AgCu2Al (Pmmn)

The starting structure is a calculated one from the Open Quantum Materials Database.

How was it computed?
r2SCAN: meta-GGA DFT (our DFT code), gave the structure
PBEsol: plane-wave DFT (our DFT code), relaxed for itself
PET-OMat-S: machine-learned potential, relaxed for itself

Computing times, on virtual CPUs of a shared AMD EPYC server
Method | k-points | One run
r2SCAN (our DFT code) | 9×7×8 | 1.7 min on 1 CPU
r2SCAN (GPAW) | 9×7×8 | not given
PBEsol (our DFT code) | 9×7×8 | 70 s on 1 CPU
r2SCAN-L (VASP) | 9×7×8 | not given
r2SCAN+rVV10 (our DFT code) | 9×7×8 | 44 s on 1 CPU
HSEsol (our DFT code) | 9×7×8 | 3.8 min on 8 CPUs
HSE06 (our DFT code) | 9×7×8 | 73 s on 8 CPUs
PET-OMat-S | n/a | under 1 s on 1 CPU
One run is the wall time to compute the 8-atom cell from scratch, at fixed geometry with those k-points, plus any analysis of its bands, orbitals and charges, which differs between methods.

The density of states is a broadened average over interpolated bands, and can be 20% or more from the value at the Fermi level itself.

Where are the atoms?
{"space_group": "Pmmn (No. 59, origin choice 1)", "abc_angstrom": [4.307, 5.375, 4.7], "angles": [90, 90, 90], "sites": [["Al", "2b", 0, 0.5, 0.3089], ["Cu", "4e", 0, 0.2467, 0.8439], ["Ag", "2a", 0, 0, 0.3454]]}

What does the calculation predict?
Property | Method and value
Formation energy (eV/atom) | r2SCAN gives −0.082, PBEsol gives −0.117, PET-OMat-S gives −0.104
Volume per atom (Å³) | r2SCAN gives 13.60, PBEsol gives 13.41, PET-OMat-S gives 13.95
Bulk modulus (GPa) | PBEsol gives 138, PET-OMat-S gives 119
Density of states at E_F (states/eV per atom) | r2SCAN gives 0.32, PBEsol gives 0.33
Shear modulus (GPa) | PBEsol gives 42, PET-OMat-S gives 39
Debye temperature from elasticity (K) | PBEsol gives 321, PET-OMat-S gives 312
Highest phonon at Γ (cm⁻¹) | PBEsol gives 288, PET-OMat-S gives 283

It has no band gap in r2SCAN. It has none in HSEsol or HSE06 either.

What is known of its stability?
At 0 K, PBEsol finds no imaginary vibration at the zone centre.